Relaxed structures: TiPd2Zn

The amount of Cd in TiPd2Zn was varied, by putting it in place of one Zn atom in cells of 36 and 20 atoms. In each cell the atoms and the lattice relaxed.

TiPd2Zn (I4/mmm), relaxed in r2SCAN+D3(BJ) (our DFT code):
{"group": "I4/mmm", "cell": {"a": 3.926, "c": 7.401}, "sites": [["Pd", "4d", 0, 0.5, 0.25], ["Ti", "2a", 0, 0, 0], ["Zn", "2b", 0, 0, 0.5]]}

TiPd2Zn (I4/mmm), relaxed in HSE06 (our DFT code):
{"group": "I4/mmm", "cell": {"a": 3.972, "c": 7.391}, "sites": [["Pd", "4d", 0, 0.5, 0.25], ["Ti", "2a", 0, 0, 0], ["Zn", "2b", 0, 0, 0.5]]}

TiPd2Zn (I4/mmm), relaxed in vdW-DF-C09 (SIESTA):
{"group": "I4/mmm", "cell": {"a": 3.922, "c": 7.43}, "sites": [["Pd", "4d", 0, 0.5, 0.25], ["Ti", "2a", 0, 0, 0], ["Zn", "2b", 0, 0, 0.5]]}

Cd substituting for Zn in TiPd2Zn (I4/mmm), 11.1% Cd, relaxed in r2SCAN (our DFT code):
{"group": "I4/mmm", "cell": {"a": 11.912, "c": 7.454}, "sites": [["Cd", "2b", 0, 0, 0.5], ["Pd", "4d", 0, 0.5, 0.25], ["Pd", "16k", 0.1666, 0.3334, 0.25], ["Pd", "16n", 0, 0.1692, 0.2441], ["Ti", "2a", 0, 0, 0], ["Ti", "8h", 0.1691, 0.1691, 0.5], ["Ti", "8i", 0, 0.335, 0], ["Zn", "8h", 0.1666, 0.1666, 0], ["Zn", "8j", 0, 0.3321, 0.5]]}

Cd substituting for Zn in TiPd2Zn (I4/mmm), 11.1% Cd, relaxed in PBEsol (our DFT code):
{"group": "I4/mmm", "cell": {"a": 11.803, "c": 7.444}, "sites": [["Cd", "2b", 0, 0, 0.5], ["Pd", "4d", 0, 0.5, 0.25], ["Pd", "16k", 0.1666, 0.3334, 0.25], ["Pd", "16n", 0, 0.1691, 0.2443], ["Ti", "2a", 0, 0, 0], ["Ti", "8h", 0.169, 0.169, 0.5], ["Ti", "8i", 0, 0.3349, 0], ["Zn", "8h", 0.1667, 0.1667, 0], ["Zn", "8j", 0, 0.3322, 0.5]]}

Cd substituting for Zn in TiPd2Zn (I4/mmm), 11.1% Cd, relaxed in r2SCAN+D3(BJ) (our DFT code):
{"group": "I4/mmm", "cell": {"a": 11.833, "c": 7.414}, "sites": [["Cd", "2b", 0, 0, 0.5], ["Pd", "4d", 0, 0.5, 0.25], ["Pd", "16k", 0.1666, 0.3334, 0.25], ["Pd", "16n", 0, 0.1691, 0.2442], ["Ti", "2a", 0, 0, 0], ["Ti", "8h", 0.169, 0.169, 0.5], ["Ti", "8i", 0, 0.335, 0], ["Zn", "8h", 0.1667, 0.1667, 0], ["Zn", "8j", 0, 0.3321, 0.5]]}

Cd substituting for Zn in TiPd2Zn (I4/mmm), 11.1% Cd, relaxed in HSE06 (our DFT code):
{"group": "I4/mmm", "cell": {"a": 11.968, "c": 7.405}, "sites": [["Cd", "2b", 0, 0, 0.5], ["Pd", "4d", 0, 0.5, 0.25], ["Pd", "16k", 0.1666, 0.3334, 0.25], ["Pd", "16n", 0, 0.1691, 0.2444], ["Ti", "2a", 0, 0, 0], ["Ti", "8h", 0.1688, 0.1688, 0.5], ["Ti", "8i", 0, 0.3348, 0], ["Zn", "8h", 0.1667, 0.1667, 0], ["Zn", "8j", 0, 0.3324, 0.5]]}

Cd substituting for Zn in TiPd2Zn (I4/mmm), 20% Cd, relaxed in r2SCAN (our DFT code):
{"group": "I4/m", "cell": {"a": 8.904, "c": 7.477}, "sites": [["Cd", "2b", 0, 0, 0.5], ["Pd", "4d", 0, 0.5, 0.25], ["Pd", "16i", 0.1005, 0.2028, 0.244], ["Ti", "2a", 0, 0, 0], ["Ti", "8h", 0.1, 0.6955, 0.5], ["Zn", "8h", 0.1029, 0.6995, 0]]}

Cd substituting for Zn in TiPd2Zn (I4/mmm), 20% Cd, relaxed in PBEsol (our DFT code):
{"group": "I4/m", "cell": {"a": 8.818, "c": 7.472}, "sites": [["Cd", "2b", 0, 0, 0.5], ["Pd", "4d", 0, 0.5, 0.25], ["Pd", "16i", 0.1005, 0.2027, 0.2442], ["Ti", "2a", 0, 0, 0], ["Ti", "8h", 0.1001, 0.6957, 0.5], ["Zn", "8h", 0.1027, 0.6994, 0]]}

Cd substituting for Zn in TiPd2Zn (I4/mmm), 20% Cd, relaxed in r2SCAN+D3(BJ) (our DFT code):
{"group": "I4/m", "cell": {"a": 8.844, "c": 7.436}, "sites": [["Cd", "2b", 0, 0, 0.5], ["Pd", "4d", 0, 0.5, 0.25], ["Pd", "16i", 0.1005, 0.2028, 0.2441], ["Ti", "2a", 0, 0, 0], ["Ti", "8h", 0.1, 0.6957, 0.5], ["Zn", "8h", 0.1028, 0.6994, 0]]}

Cd substituting for Zn in TiPd2Zn (I4/mmm), 20% Cd, relaxed in HSE06 (our DFT code):
{"group": "I4/m", "cell": {"a": 8.947, "c": 7.423}, "sites": [["Cd", "2b", 0, 0, 0.5], ["Pd", "4d", 0, 0.5, 0.25], ["Pd", "16i", 0.1006, 0.2028, 0.244], ["Ti", "2a", 0, 0, 0], ["Ti", "8h", 0.1, 0.6962, 0.5], ["Zn", "8h", 0.1023, 0.6994, 0]]}

Cd substituting for Zn in TiPd2Zn (I4/mmm), 20% Cd, relaxed in vdW-DF-C09 (SIESTA):
{"group": "I4/m", "cell": {"a": 8.83, "c": 7.463}, "sites": [["Cd", "2b", 0, 0, 0.5], ["Pd", "4d", 0, 0.5, 0.25], ["Pd", "16i", 0.1005, 0.2028, 0.2445], ["Ti", "2a", 0, 0, 0], ["Ti", "8h", 0.0999, 0.696, 0.5], ["Zn", "8h", 0.1026, 0.6994, 0]]}
